Relaxed structures: Ga2S2Te

One point defect at a time was put into Ga2S2Te: S vacancy; Te vacancy. The perfect cell has 40 atoms. Its lattice was held, and the atoms relaxed.

A neutral S vacancy in Ga2S2Te (I41md), 40-atom cell, relaxed in r2SCAN:
39
Lattice="-7.1391 -7.1391 0 -7.1391 7.1391 0 -7.1391 0 -10.2276" pbc="T T T"
Te -14.369 -3.545 -10.167
Te -14.259 3.483 -10.199
S -8.848 -0.103 -8.857
S -19.718 0.035 -8.932
S -16.103 0.017 -8.845
S -12.708 -0.189 -8.721
Ga -14.333 -5.576 -8.639
Ga -14.317 1.495 -8.559
Ga -14.221 5.506 -8.631
Ga -14.585 -1.748 -8.266
Te -10.731 3.47 -7.751
Te -10.72 -3.568 -7.556
S -7.275 1.945 -6.357
Ga -8.537 4.029 -6.388
S -7.091 -1.88 -6.339
S -14.279 1.828 -6.274
Ga -12.65 3.525 -6.093
Ga -8.673 -3.576 -5.993
Ga -12.317 -4.528 -5.831
Te -10.676 0.061 -5.184
Te -10.699 -6.897 -5.055
S -8.97 3.853 -4.032
S -12.389 3.58 -3.804
S -12.408 -3.58 -3.735
S -8.959 -3.471 -3.694
Ga -10.72 -1.909 -3.551
Ga -10.552 2.098 -3.615
Ga -10.784 5.225 -3.546
Ga -10.633 -5.028 -3.235
Te -14.313 0.074 -2.558
Te -7.112 0.013 -2.467
S -10.767 -1.661 -1.26
S -3.567 -1.722 -1.251
S -10.634 1.767 -1.312
Ga -12.282 0.109 -0.996
S -3.594 1.676 -1.014
Ga -9.137 -0.003 -0.903
Ga -1.985 -0.029 -0.896
Ga -5.198 -0.097 -0.767

A neutral S vacancy in Ga2S2Te (I41md), 40-atom cell, relaxed in PBE:
39
Lattice="-7.2279 -7.2279 0 -7.2279 7.2279 0 -7.2279 0 -10.3559" pbc="T T T"
Te -14.577 -3.608 -10.296
Te -14.422 3.508 -10.318
S -19.966 0.029 -9.051
S -8.947 -0.115 -8.967
S -16.311 0.022 -8.959
S -12.88 -0.205 -8.83
Ga -14.507 -5.652 -8.743
Ga -14.498 1.503 -8.658
Ga -14.393 5.562 -8.746
Ga -14.787 -1.78 -8.391
Te -10.868 3.459 -7.86
Te -10.847 -3.618 -7.625
Ga -8.665 4.07 -6.484
S -7.171 -1.918 -6.427
S -7.358 1.975 -6.435
S -14.455 1.846 -6.346
Ga -12.802 3.559 -6.181
Ga -8.773 -3.626 -6.06
Ga -12.463 -4.59 -5.886
Te -10.809 0.073 -5.253
Te -10.818 -6.958 -5.106
S -9.089 3.908 -4.093
S -12.538 3.637 -3.864
S -12.549 -3.623 -3.766
S -9.066 -3.5 -3.734
Ga -10.688 2.133 -3.667
Ga -10.849 -1.92 -3.602
Ga -10.917 5.302 -3.599
Ga -10.754 -5.077 -3.261
Te -14.496 0.081 -2.585
Te -7.201 0.031 -2.484
S -10.898 -1.664 -1.284
S -3.614 -1.734 -1.274
S -10.775 1.795 -1.335
Ga -12.439 0.115 -1.015
S -3.632 1.695 -1.016
Ga -9.255 0.015 -0.916
Ga -2.007 -0.029 -0.904
Ga -5.265 -0.093 -0.774

A neutral Te vacancy in Ga2S2Te (I41md), 40-atom cell, relaxed in r2SCAN:
{"group": "Fmm2", "cell": {"a": 14.278, "b": 14.278, "c": 20.455}, "sites": [["Ga", "8c", 0, 0.1097, 0.2949], ["Ga", "8c", 0, 0.1104, 0.7921], ["Ga", "8d", 0.1104, 0, 0.9222], ["Ga", "8d", 0.1507, 0, 0.4185], ["Ga", "16e", 0.111, 0.2488, 0.6698], ["Ga", "16e", 0.2468, 0.1386, 0.0454], ["S", "8c", 0, 0.129, 0.6814], ["S", "8c", 0, 0.1312, 0.1833], ["S", "8d", 0.119, 0, 0.8084], ["S", "8d", 0.1215, 0, 0.3073], ["S", "16e", 0.1303, 0.2473, 0.5584], ["S", "16e", 0.2341, 0.1169, 0.935], ["Te", "4a", 0, 0, 0.4921], ["Te", "8b", 0.25, 0.25, 0.249], ["Te", "8c", 0, 0.2494, 0.8722], ["Te", "8d", 0.2479, 0, 0.125]]}

A neutral Te vacancy in Ga2S2Te (I41md), 40-atom cell, relaxed in PBE:
{"group": "Fmm2", "cell": {"a": 14.456, "b": 14.456, "c": 20.712}, "sites": [["Ga", "8c", 0, 0.1099, 0.295], ["Ga", "8c", 0, 0.1105, 0.792], ["Ga", "8d", 0.1114, 0, 0.922], ["Ga", "8d", 0.1502, 0, 0.4187], ["Ga", "16e", 0.1111, 0.2491, 0.6698], ["Ga", "16e", 0.247, 0.1384, 0.0456], ["S", "8c", 0, 0.1297, 0.6814], ["S", "8c", 0, 0.1313, 0.1834], ["S", "8d", 0.1186, 0, 0.8081], ["S", "8d", 0.1211, 0, 0.3074], ["S", "16e", 0.1307, 0.2476, 0.5585], ["S", "16e", 0.2348, 0.1168, 0.9351], ["Te", "4a", 0, 0, 0.4921], ["Te", "8b", 0.25, 0.25, 0.2487], ["Te", "8c", 0, 0.2492, 0.8719], ["Te", "8d", 0.2489, 0, 0.1249]]}
